Relaxed structures: Pt3Ni3Si2

In Pt3Ni3Si2, every Ni atom was replaced by Cu or Pd. Each began in the structure of Pt3Ni3Si2, and the atoms and the lattice relaxed within its symmetry.

Pt3Pd3Si2 (Pmmm), unstable to distortion according to a learned potential, relaxed in PBE (VASP):
{"group": "Pmmm", "cell": {"a": 3.886, "b": 3.937, "c": 7.675}, "sites": [["Pd", "1e", 0, 0.5, 0], ["Pd", "2t", 0.5, 0.5, 0.2491], ["Pt", "1b", 0.5, 0, 0], ["Pt", "1d", 0.5, 0, 0.5], ["Pt", "1g", 0, 0.5, 0.5], ["Si", "2q", 0, 0, 0.2488]]}

Pt3Pd3Si2 (Pmmm), held on the lattice of Pt3Ni3Si2, relaxed in PBE (VASP):
{"group": "Pmmm", "cell": {"a": 3.775, "b": 3.795, "c": 7.218}, "sites": [["Pd", "1e", 0, 0.5, 0], ["Pd", "2t", 0.5, 0.5, 0.2485], ["Pt", "1b", 0.5, 0, 0], ["Pt", "1d", 0.5, 0, 0.5], ["Pt", "1g", 0, 0.5, 0.5], ["Si", "2q", 0, 0, 0.2479]]}
